Relaxed structures: Al3GaAs4

In Al3GaAs4, a fraction x of the Ga atoms was replaced by B. Every composition used one cell of 16 atoms with 2 of these sites, and the atoms and the lattice relaxed.

Al3BAs4 (P3m1), relaxed in PBEsol:
{"group": "P3m1", "cell": {"a": 3.84, "c": 12.859}, "sites": [["Al", "1b", "1/3", "2/3", 0.248], ["Al", "1c", "2/3", "1/3", 0.5092], ["Al", "1c", "2/3", "1/3", 0.9867], ["As", "1b", "1/3", "2/3", 0.0581], ["As", "1b", "1/3", "2/3", 0.5812], ["As", "1c", "2/3", "1/3", 0.3194], ["As", "1c", "2/3", "1/3", 0.794], ["B", "1b", "1/3", "2/3", 0.7435]]}
